Relaxed structures: CaPd4Al6

One point defect at a time was put into CaPd4Al6: Al vacancy (11-fold site); Al vacancy (12-fold site); Pd interstitial. The perfect cell has 33 atoms. Its lattice was held, and the atoms relaxed.

A neutral Al vacancy (11-fold site) in CaPd4Al6 (P-6m2), 33-atom cell, relaxed in r2SCAN:
32
Lattice="-7.2279 0 -4.0771 3.6139 6.2595 -4.0771 3.6139 -6.2595 -4.0771" pbc="T T T"
Pd -3.452 -2.18 -8.154
Pd 3.574 -2.06 -8.183
Al -3.576 0.366 -8.152
Al 3.629 0.457 -8.16
Al 1.357 -3.314 -8.148
Ca -0.015 -0.02 -8.126
Al -2.195 2.888 -8.148
Al 2.151 2.914 -8.118
Pd -0.043 4.194 -8.126
Al -5.01 -1.271 -6.152
Pd -5.027 1.255 -6.184
Pd -1.418 -4.978 -6.087
Pd 1.408 -4.976 -6.143
Al -3.605 -3.737 -6.087
Al 3.631 -3.724 -6.147
Al -2.187 -1.283 -6.085
Al 2.209 -1.285 -6.08
Al 5.048 -1.269 -6.145
Pd 2.204 1.249 -6.089
Pd -2.215 1.268 -6.088
Pd 5.032 1.268 -6.116
Al -0.011 2.527 -6.113
Pd -3.626 3.717 -6.145
Pd 3.634 3.727 -6.143
Al -1.469 5.021 -6.116
Al 1.42 5.006 -6.118
Pd 0.014 -2.533 -6.047
Al 1.509 -3.346 -4.079
Ca -0.027 0.016 -4.077
Al -3.679 0.482 -4.083
Al 2.166 2.94 -4.113
Ca 0.01 0.023 -0.028

A neutral Al vacancy (11-fold site) in CaPd4Al6 (P-6m2), 33-atom cell, relaxed in PBEsol:
32
Lattice="-7.2345 0 -4.0302 3.6173 6.2653 -4.0302 3.6173 -6.2653 -4.0302" pbc="T T T"
Al 1.345 -3.311 -8.054
Pd -3.453 -2.183 -8.06
Pd 3.572 -2.068 -8.087
Al -3.58 0.363 -8.059
Al 3.629 0.447 -8.066
Al -2.19 2.899 -8.055
Ca -0.011 -0.017 -8.033
Al 2.147 2.921 -8.024
Pd -0.041 4.206 -8.034
Pd 1.406 -4.978 -6.069
Al 3.64 -3.751 -6.071
Al -5.032 -1.263 -6.084
Al 5.074 -1.265 -6.069
Pd -5.024 1.262 -6.113
Pd -3.633 3.709 -6.074
Pd 3.637 3.721 -6.071
Pd -1.411 -4.974 -6.017
Al -3.602 -3.762 -6.022
Pd 0.012 -2.545 -5.978
Al -2.166 -1.277 -6.02
Al 2.195 -1.276 -6.006
Pd -2.221 1.271 -6.022
Pd 2.213 1.255 -6.02
Pd 5.031 1.272 -6.045
Al -0.011 2.508 -6.043
Al -1.49 5.037 -6.045
Al 1.44 5.021 -6.047
Al 2.161 2.945 -4.066
Al 1.513 -3.346 -4.032
Ca -0.027 0.016 -4.03
Al -3.694 0.491 -4.037
Ca 0.01 0.018 -0.027

A neutral Al vacancy (12-fold site) in CaPd4Al6 (P-6m2), 33-atom cell, relaxed in r2SCAN:
32
Lattice="-7.2279 0 -4.0771 3.6139 6.2595 -4.0771 3.6139 -6.2595 -4.0771" pbc="T T T"
Al -1.463 -3.335 -8.166
Ca -0.015 0.009 -8.154
Al -3.564 0.443 -8.18
Al 3.623 0.431 -8.163
Pd -0.033 4.191 -8.153
Al -2.166 2.865 -8.129
Al 2.157 2.935 -8.143
Pd -1.423 -4.976 -6.105
Pd 1.439 -5.004 -6.116
Al -3.65 -3.663 -6.12
Al 3.637 -3.739 -6.115
Pd -0.016 -2.539 -6.126
Al -2.267 -1.267 -6.111
Al 2.184 -1.283 -6.132
Al 5.04 -1.235 -6.114
Pd -2.218 1.247 -6.086
Pd 2.179 1.248 -6.127
Pd -5.02 1.282 -6.117
Pd 5.039 1.297 -6.146
Al -0.024 2.513 -6.117
Pd -3.606 3.748 -6.105
Pd 3.608 3.706 -6.114
Al -1.411 5.009 -6.1
Al 1.443 4.98 -6.117
Al 1.43 -3.368 -4.109
Pd 3.582 -2.067 -4.078
Ca -7.158 -0.027 -4.098
Ca 0.058 -0.047 -4.056
Al -2.176 2.907 -4.068
Al 2.2 2.903 -4.077
Pd 0.015 4.164 -4.077
Al -3.596 0.446 -4.046

A neutral Al vacancy (12-fold site) in CaPd4Al6 (P-6m2), 33-atom cell, relaxed in PBEsol:
32
Lattice="-7.2345 0 -4.0302 3.6173 6.2653 -4.0302 3.6173 -6.2653 -4.0302" pbc="T T T"
Al -1.472 -3.335 -8.068
Ca -0.014 0.008 -8.061
Al -3.581 0.437 -8.076
Al 3.627 0.425 -8.068
Al -2.169 2.883 -8.045
Al -3.647 -3.693 -6.051
Pd -0.012 -2.548 -6.056
Al 2.172 -1.27 -6.063
Pd 2.19 1.257 -6.057
Pd 5.035 1.297 -6.073
Pd -1.417 -4.981 -6.035
Pd 1.43 -5.003 -6.045
Al 3.636 -3.759 -6.041
Al -2.243 -1.261 -6.04
Al 5.062 -1.231 -6.043
Pd -5.019 1.286 -6.046
Pd -2.223 1.256 -6.018
Al -0.02 2.497 -6.048
Pd -3.611 3.741 -6.034
Pd 3.611 3.704 -6.045
Al -1.431 5.019 -6.028
Al 1.456 4.996 -6.05
Al 1.434 -3.354 -4.051
Ca -7.163 -0.032 -4.056
Al -1.465 -3.323 -4.023
Pd -3.652 -2.072 -4.033
Pd 3.586 -2.066 -4.027
Ca 0.063 -0.046 -4.005
Al -3.612 0.435 -4.009
Al -2.172 2.912 -4.022
Al 2.193 2.911 -4.03
Pd 0.015 4.168 -4.03

A neutral Pd interstitial in CaPd4Al6 (P-6m2), 33-atom cell, relaxed in r2SCAN:
{"group": "R32", "cell": {"a": 12.519, "c": 12.231}, "sites": [["Al", "9d", 0, 0.1988, 0], ["Al", "9e", 0, 0.5398, 0.5], ["Al", "18f", 0.0012, 0.5325, 0.1653], ["Al", "18f", 0.0043, 0.2084, 0.6609], ["Ca", "3b", 0, 0, 0.5], ["Ca", "6c", 0, 0, 0.205], ["Pd", "3a", 0, 0, 0], ["Pd", "9d", 0, 0.7868, 0], ["Pd", "9e", 0, 0.3406, 0.5], ["Pd", "18f", 0.0037, 0.8006, 0.3359]]}

A neutral Pd interstitial in CaPd4Al6 (P-6m2), 33-atom cell, relaxed in PBEsol:
{"group": "R32", "cell": {"a": 12.531, "c": 12.091}, "sites": [["Al", "9d", 0, 0.1978, 0], ["Al", "9e", 0, 0.5387, 0.5], ["Al", "18f", 0.0001, 0.5314, 0.1651], ["Al", "18f", 0.0035, 0.2064, 0.6609], ["Ca", "3b", 0, 0, 0.5], ["Ca", "6c", 0, 0, 0.206], ["Pd", "3a", 0, 0, 0], ["Pd", "9d", 0, 0.7873, 0], ["Pd", "9e", 0, 0.3403, 0.5], ["Pd", "18f", 0.0029, 0.7994, 0.3363]]}
